Relaxed structures: Pd2GeO6

In Pd2GeO6, every Pd atom was replaced by Ni or Pt. Each began in the structure of Pd2GeO6, and the atoms and the lattice relaxed within its symmetry.

Pd2GeO6 (C2/m), relaxed in LDA+U (SIESTA):
{"group": "C2/m", "cell": {"a": 11.94, "b": 2.976, "c": 5.409, "beta": 93.97}, "sites": [["Ge", "2a", 0, 0, 0], ["O", "4i", 0.0002, 0.5, 0.2355], ["O", "4i", 0.159, 0, 0.0877], ["O", "4i", 0.1708, 0, 0.5761], ["Pd", "4i", 0.1641, 0.5, 0.3316]]}

Ni2GeO6 (C2/m), relaxed in rVV10 (our DFT code):
{"group": "C2/m", "cell": {"a": 11.939, "b": 2.877, "c": 5.595, "beta": 99.9}, "sites": [["Ge", "2a", 0, 0, 0], ["Ni", "4i", 0.167, 0.5, 0.3371], ["O", "4i", 0.0059, 0.5, 0.2341], ["O", "4i", 0.1641, 0, 0.1127], ["O", "4i", 0.1737, 0, 0.562]]}

Ni2GeO6 (C2/m), relaxed in LDA+U (SIESTA):
{"group": "C2/m", "cell": {"a": 11.44, "b": 2.806, "c": 5.428, "beta": 99.02}, "sites": [["Ge", "2a", 0, 0, 0], ["Ni", "4i", 0.1673, 0.5, 0.3378], ["O", "4i", 0.0042, 0.5, 0.2392], ["O", "4i", 0.168, 0, 0.1132], ["O", "4i", 0.1711, 0, 0.5635]]}

Pt2GeO6 (C2/m), relaxed in rVV10 (our DFT code):
{"group": "C2/m", "cell": {"a": 12.399, "b": 3.101, "c": 5.645, "beta": 94.35}, "sites": [["Ge", "2a", 0, 0, 0], ["O", "4i", 0.0014, 0.5, 0.2279], ["O", "4i", 0.1552, 0, 0.0901], ["O", "4i", 0.1724, 0, 0.5688], ["Pt", "4i", 0.1632, 0.5, 0.3292]]}

Pt2GeO6 (C2/m), relaxed in LDA+U (SIESTA):
{"group": "C2/m", "cell": {"a": 11.981, "b": 3.032, "c": 5.431, "beta": 92.81}, "sites": [["Ge", "2a", 0, 0, 0], ["O", "4i", 0.0008, 0.5, 0.2345], ["O", "4i", 0.1583, 0, 0.0891], ["O", "4i", 0.1712, 0, 0.5727], ["Pt", "4i", 0.1637, 0.5, 0.3301]]}

Ni2GeO6 (C2/m), held on the lattice of Pd2GeO6, relaxed in r2SCAN+rVV10 (our DFT code):
{"group": "C2/m", "cell": {"a": 12.231, "b": 2.971, "c": 5.565, "beta": 96.66}, "sites": [["Ge", "2a", 0, 0, 0], ["Ni", "4i", 0.1669, 0.5, 0.3362], ["O", "4i", 0.0105, 0.5, 0.2277], ["O", "4i", 0.1589, 0, 0.1159], ["O", "4i", 0.1785, 0, 0.5574]]}

Ni2GeO6 (C2/m), held on the lattice of Pd2GeO6, relaxed in rVV10 (our DFT code):
{"group": "C2/m", "cell": {"a": 12.369, "b": 3.044, "c": 5.624, "beta": 95.5}, "sites": [["Ge", "2a", 0, 0, 0], ["Ni", "4i", 0.1668, 0.5, 0.3364], ["O", "4i", 0.01, 0.5, 0.2306], ["O", "4i", 0.1604, 0, 0.1158], ["O", "4i", 0.1779, 0, 0.5586]]}

Ni2GeO6 (C2/m), held on the lattice of Pd2GeO6, relaxed in LDA+U (SIESTA):
{"group": "C2/m", "cell": {"a": 11.942, "b": 2.976, "c": 5.408, "beta": 93.97}, "sites": [["Ge", "2a", 0, 0, 0], ["Ni", "4i", 0.1674, 0.5, 0.3368], ["O", "4i", 0.0101, 0.5, 0.2374], ["O", "4i", 0.1636, 0, 0.1142], ["O", "4i", 0.1767, 0, 0.5618]]}
